Relaxed structures: MoReS2Te2

In MoReS2Te2, one Mo atom in 4 was replaced by Nb, In or W. All runs used one cell of 24 atoms, in which the atoms and the lattice relaxed.

Nb substituting for Mo in MoReS2Te2 (Imm2), 1 in 4, relaxed in r2SCAN:
24
Lattice="0 -7.0079 0 -7.4126 0 -0.0824 -0.1151 0 -10.3629" pbc="T T T"
Re -7.474 -5.629 -9.411
Re -7.474 -1.379 -9.411
Te -5.702 -3.504 -9.093
S -5.608 0 -9.093
Te -1.858 -3.504 -9.037
S -1.935 0 -8.973
Te -0.073 -5.23 -6.574
Te -0.073 -1.778 -6.574
S -3.778 -5.354 -6.54
S -3.778 -1.654 -6.54
Mo -5.176 -3.504 -6.228
Mo -2.376 -3.504 -6.202
Re -3.785 -4.869 -4.243
Re -3.785 -2.139 -4.243
S -5.658 -3.504 -3.939
S -1.918 -3.504 -3.905
Te -5.556 0 -3.897
Te -2.032 0 -3.877
Te -3.767 -5.21 -1.468
Te -3.767 -1.798 -1.468
S -7.389 -5.154 -1.361
S -7.389 -1.853 -1.361
Mo -5.956 0 -1.033
Nb -1.438 0 -0.953

Nb substituting for Mo in MoReS2Te2 (Imm2), 1 in 4, relaxed in PBE:
24
Lattice="0 -7.048 0 -7.4355 0 -0.0793 -0.111 0 -10.3785" pbc="T T T"
Re -7.497 -5.66 -9.422
Re -7.497 -1.388 -9.422
Te -5.721 -3.524 -9.105
Te -1.859 -3.524 -9.052
S -5.624 0 -9.102
S -1.94 0 -8.982
S -3.787 -5.381 -6.555
Te -0.072 -5.252 -6.576
Te -0.072 -1.796 -6.576
S -3.787 -1.667 -6.555
Mo -5.195 -3.524 -6.238
Mo -2.375 -3.524 -6.214
Re -3.793 -4.898 -4.246
Re -3.793 -2.15 -4.246
S -5.673 -3.524 -3.937
S -1.919 -3.524 -3.904
Te -5.566 0 -3.903
Te -2.032 0 -3.891
Te -3.777 -5.253 -1.461
Te -3.777 -1.795 -1.461
S -7.409 -5.184 -1.364
S -7.409 -1.864 -1.364
Mo -5.974 0 -1.037
Nb -1.445 0 -0.96

In substituting for Mo in MoReS2Te2 (Imm2), 1 in 4, relaxed in r2SCAN:
24
Lattice="0 -7.0123 0 -7.7237 0 -0.3795 -0.5371 0 -10.4874" pbc="T T T"
Re -7.972 -5.671 -9.671
Re -7.972 -1.341 -9.671
S -6.087 0 -9.361
Te -6.226 -3.506 -9.324
S -2.154 0 -9.261
Te -2.124 -3.506 -9.199
Te -8.056 -5.167 -6.915
Te -8.056 -1.845 -6.915
S -4.185 -5.333 -6.807
S -4.185 -1.68 -6.807
Mo -5.595 -3.506 -6.484
Mo -2.741 -3.506 -6.415
Re -4.183 -4.873 -4.49
Re -4.183 -2.139 -4.49
Te -2.397 0 -4.352
S -6.066 -3.506 -4.194
S -2.328 -3.506 -4.116
Te -5.978 0 -4.113
Te -4.133 -5.107 -1.725
Te -4.133 -1.905 -1.725
S -7.716 -5.325 -1.459
S -7.716 -1.687 -1.459
In -1.979 0 -1.432
Mo -6.135 0 -1.159

In substituting for Mo in MoReS2Te2 (Imm2), 1 in 4, relaxed in PBE:
24
Lattice="0 -7.0458 0 -7.767 0 -0.404 -0.57 0 -10.5567" pbc="T T T"
Re -8.032 -5.694 -9.749
Re -8.032 -1.351 -9.749
Te -6.281 -3.523 -9.396
S -6.139 0 -9.448
S -2.172 0 -9.31
Te -2.14 -3.523 -9.25
Te -8.119 -5.19 -6.979
Te -8.119 -1.856 -6.979
S -4.226 -5.354 -6.868
S -4.226 -1.692 -6.868
Mo -5.651 -3.523 -6.547
Mo -2.769 -3.523 -6.467
Re -4.229 -4.897 -4.539
Re -4.229 -2.149 -4.539
Te -2.444 0 -4.399
S -6.123 -3.523 -4.246
S -2.367 -3.523 -4.157
Te -6.024 0 -4.148
Te -4.177 -5.129 -1.766
Te -4.177 -1.917 -1.766
S -7.753 -5.354 -1.473
S -7.753 -1.692 -1.473
In -2.001 0 -1.442
Mo -6.166 0 -1.186

W substituting for Mo in MoReS2Te2 (Imm2), 1 in 4, relaxed in r2SCAN:
24
Lattice="0 -7.0427 0 -7.3477 0 0.019 0.0266 0 -10.2801" pbc="T T T"
Re 0.021 -5.665 -9.281
Re 0.021 -1.378 -9.281
Te -5.556 -3.521 -8.951
Te -1.748 -3.521 -8.955
S -1.85 0 -8.962
S -5.465 0 -8.937
Te 0.017 -5.264 -6.517
Te 0.017 -1.779 -6.517
S -3.657 -5.376 -6.425
S -3.657 -1.667 -6.425
Mo -5.053 -3.521 -6.099
Mo -2.262 -3.521 -6.102
Re -3.657 -4.896 -4.128
Re -3.657 -2.147 -4.128
S -5.52 -3.521 -3.803
S -1.795 -3.521 -3.806
Te -5.426 0 -3.803
Te -1.885 0 -3.815
Te -3.668 -5.301 -1.357
Te -3.668 -1.742 -1.357
S -0.008 -5.188 -1.307
S -0.008 -1.855 -1.307
Mo -5.95 0 -0.956
W -1.397 0 -0.973

W substituting for Mo in MoReS2Te2 (Imm2), 1 in 4, relaxed in PBE:
24
Lattice="0 -7.0836 0 -7.37 0 0.0148 0.0207 0 -10.3019" pbc="T T T"
Re 0.016 -5.697 -9.299
Re 0.016 -1.386 -9.299
Te -5.581 -3.542 -8.974
Te -1.757 -3.542 -8.976
S -5.485 0 -8.956
S -1.862 0 -8.974
Te -7.356 -5.287 -6.509
Te -7.356 -1.797 -6.509
S -3.672 -5.404 -6.446
S -3.672 -1.68 -6.446
Mo -5.077 -3.542 -6.119
Mo -2.266 -3.542 -6.121
Re -3.672 -4.924 -4.139
Re -3.672 -2.159 -4.139
S -5.542 -3.542 -3.811
S -1.801 -3.542 -3.812
Te -5.444 0 -3.817
Te -1.897 0 -3.828
Te -3.683 -5.337 -1.357
Te -3.683 -1.746 -1.357
S -0.006 -5.22 -1.313
S -0.006 -1.864 -1.313
Mo -5.961 0 -0.966
W -1.407 0 -0.979
